Relaxed structures: Hf2WMoN4

Hydrostatic pressure was applied to Hf2WMoN4. The atoms and the lattice relaxed at each pressure.

Hf2WMoN4 (C2/m), unstable to distortion according to a learned potential, relaxed in PBE (CP2K):
{"group": "C2/m", "cell": {"a": 12.696, "b": 2.942, "c": 5.099, "beta": 113.64}, "sites": [["Hf", "4i", 0.2487, 0.5, 0.7492], ["Mo", "2d", 0, 0.5, 0.5], ["N", "4i", 0.1213, 0.5, 0.2835], ["N", "4i", 0.1222, 0, 0.7935], ["W", "2a", 0, 0, 0]]}

Hf2WMoN4 (C2/m), at 1.5 GPa, relaxed in r2SCAN (VASP):
{"group": "C2/m", "cell": {"a": 12.654, "b": 2.936, "c": 5.088, "beta": 113.67}, "sites": [["Hf", "4i", 0.2488, 0.5, 0.7493], ["Mo", "2d", 0, 0.5, 0.5], ["N", "4i", 0.1223, 0.5, 0.2854], ["N", "4i", 0.1229, 0, 0.7932], ["W", "2a", 0, 0, 0]]}

Hf2WMoN4 (C2/m), at 1.5 GPa, relaxed in PBEsol (Quantum ESPRESSO):
{"group": "C2/m", "cell": {"a": 12.633, "b": 2.912, "c": 5.045, "beta": 113.51}, "sites": [["Hf", "4i", 0.2489, 0.5, 0.7494], ["Mo", "2d", 0, 0.5, 0.5], ["N", "4i", 0.1204, 0.5, 0.2844], ["N", "4i", 0.1207, 0, 0.7902], ["W", "2a", 0, 0, 0]]}

Hf2WMoN4 (C2/m), at 1.5 GPa, relaxed in PBE (CP2K):
{"group": "C2/m", "cell": {"a": 12.68, "b": 2.936, "c": 5.089, "beta": 113.62}, "sites": [["Hf", "4i", 0.2487, 0.5, 0.7492], ["Mo", "2d", 0, 0.5, 0.5], ["N", "4i", 0.1213, 0.5, 0.2835], ["N", "4i", 0.1222, 0, 0.7934], ["W", "2a", 0, 0, 0]]}

Hf2WMoN4 (C2/m), at 3 GPa, relaxed in r2SCAN (VASP):
{"group": "C2/m", "cell": {"a": 12.64, "b": 2.931, "c": 5.079, "beta": 113.66}, "sites": [["Hf", "4i", 0.2488, 0.5, 0.7493], ["Mo", "2d", 0, 0.5, 0.5], ["N", "4i", 0.1223, 0.5, 0.2855], ["N", "4i", 0.1229, 0, 0.7931], ["W", "2a", 0, 0, 0]]}

Hf2WMoN4 (C2/m), at 3 GPa, relaxed in PBEsol (Quantum ESPRESSO):
{"group": "C2/m", "cell": {"a": 12.618, "b": 2.907, "c": 5.036, "beta": 113.5}, "sites": [["Hf", "4i", 0.2489, 0.5, 0.7494], ["Mo", "2d", 0, 0.5, 0.5], ["N", "4i", 0.1204, 0.5, 0.2844], ["N", "4i", 0.1207, 0, 0.7901], ["W", "2a", 0, 0, 0]]}

Hf2WMoN4 (C2/m), at 3 GPa, relaxed in PBE (CP2K):
{"group": "C2/m", "cell": {"a": 12.664, "b": 2.93, "c": 5.08, "beta": 113.61}, "sites": [["Hf", "4i", 0.2487, 0.5, 0.7492], ["Mo", "2d", 0, 0.5, 0.5], ["N", "4i", 0.1213, 0.5, 0.2836], ["N", "4i", 0.1222, 0, 0.7933], ["W", "2a", 0, 0, 0]]}

Hf2WMoN4 (C2/m), at 4.5 GPa, relaxed in r2SCAN (VASP):
{"group": "C2/m", "cell": {"a": 12.626, "b": 2.926, "c": 5.07, "beta": 113.64}, "sites": [["Hf", "4i", 0.2488, 0.5, 0.7493], ["Mo", "2d", 0, 0.5, 0.5], ["N", "4i", 0.1222, 0.5, 0.2855], ["N", "4i", 0.1228, 0, 0.793], ["W", "2a", 0, 0, 0]]}

Hf2WMoN4 (C2/m), at 4.5 GPa, relaxed in PBEsol (Quantum ESPRESSO):
{"group": "C2/m", "cell": {"a": 12.604, "b": 2.902, "c": 5.028, "beta": 113.49}, "sites": [["Hf", "4i", 0.2489, 0.5, 0.7494], ["Mo", "2d", 0, 0.5, 0.5], ["N", "4i", 0.1204, 0.5, 0.2845], ["N", "4i", 0.1207, 0, 0.7901], ["W", "2a", 0, 0, 0]]}

Hf2WMoN4 (C2/m), at 4.5 GPa, relaxed in PBE (CP2K):
{"group": "C2/m", "cell": {"a": 12.648, "b": 2.925, "c": 5.07, "beta": 113.59}, "sites": [["Hf", "4i", 0.2488, 0.5, 0.7492], ["Mo", "2d", 0, 0.5, 0.5], ["N", "4i", 0.1213, 0.5, 0.2836], ["N", "4i", 0.1222, 0, 0.7933], ["W", "2a", 0, 0, 0]]}
